Monoclinic Cs3BrI2 from first principles

The starting structure is that of CsI (Pm-3m), with 1/3 of the I replaced by Br in one ordered arrangement.

GPAW relaxed the cell in PBEsol, with GPAW's PBE PAW data sets, plane waves to 350 eV, Gaussian smearing of 0.02 eV. That geometry also served for the hybrid PBE0@PBE (GPAW). A copy was also relaxed with the machine-learned potential PET-OMAD-S.

Computing times, on virtual CPUs of a shared server
Method | k-points | One run
PBEsol (GPAW) | 4×4×4 | 4.5 min on 4 CPUs
TPSS (Quantum ESPRESSO) | 4×4×4 | not given
PBE0@PBE (GPAW) | 2×2×2 | 3.2 min on 4 CPUs
PET-OMAD-S | n/a | under 1 s on 1 CPU
One run is the wall time to compute the 12-atom cell from scratch, at fixed geometry with those k-points, plus any analysis of its bands, orbitals and charges, which differs between methods.

Spin-orbit coupling is left out of the properties listed below, though the crystal holds I. The formation energy's elemental references include the Br2 molecule and the I2 molecule.

Property | Method and value
Band gap (eV) | PBEsol gives 3.84, PBE0@PBE gives 5.71
Formation energy (eV/atom) | PBEsol gives −1.776, PET-OMAD-S gives −1.733
Volume per atom (Å³) | PBEsol gives 43.47, PET-OMAD-S gives 43.16
Bulk modulus (GPa) | PBEsol gives 14, PET-OMAD-S gives 13
Harmonic-mean electron mass (m_e) | PBEsol gives 0.281
Harmonic-mean hole mass (m_e) | PBEsol gives 1.07

In PBEsol the gap is indirect; the valence edge is mainly I p; the conduction edge is mainly Cs s and I s. AM05 in the program VASP disagrees on the volume per atom, giving 46.68 Å³.

At 0 K, PBEsol finds no imaginary vibration at the zone centre.

The crystal is monoclinic, C2/m (No. 12), with a = 18.796 Å, b = 6.261 Å, c = 10.855 Å, β = 125.2°. Its sites are Br 4i (0.3330, 0, 0.0004); I 2d (0, 1/2, 1/2), 4i (0.1667, 0, 0.5000), 2a (0, 0, 0); Cs 4i (0.2498, 0, 0.2387), 4i (0.0904, 0, 0.7604), 4i (0.5823, 0, 0.2461).